Zr2SeTe3 (P3m1)

This crystal was modelled from Mo2SeTe3 (P3m1; itself made from MoTe2 by substitution) by replacing Mo by Zr.

Method
We optimised the atoms and lattice with plane-wave rev-vdW-DF2 in VASP, keeping the symmetry.

Computing times, on virtual CPUs of a shared server
Method | k-points | One run
rev-vdW-DF2 (VASP) | 12×12×3 | 2.1 min on 2 CPUs
r2SCAN (VASP) | 12×12×3 | 11 min on 1 CPU
One run is the wall time to compute the 6-atom cell from scratch, at fixed geometry with those k-points, plus any analysis of its bands, orbitals and charges, which differs between methods.

Structure
data_Zr2SeTe3
_symmetry_space_group_name_H-M 'P3m1'
_symmetry_Int_Tables_number 156
_cell_length_a 3.847
_cell_length_b 3.847
_cell_length_c 13.677
_cell_angle_alpha 90
_cell_angle_beta 90
_cell_angle_gamma 120
loop_
_atom_site_label
_atom_site_fract_x
_atom_site_fract_y
_atom_site_fract_z
Se1 0.3333 0.6667 0.1218
Zr1 0.3333 0.6667 0.7551
Zr2 0.6667 0.3333 0.2352
Te1 0.3333 0.6667 0.3776
Te2 0.6667 0.3333 0.8926
Te3 0.6667 0.3333 0.6178

Properties
Formation energy (eV/atom): rev-vdW-DF2 gives −0.889
Volume per atom (Å³): rev-vdW-DF2 gives 29.22

It has no band gap in rev-vdW-DF2.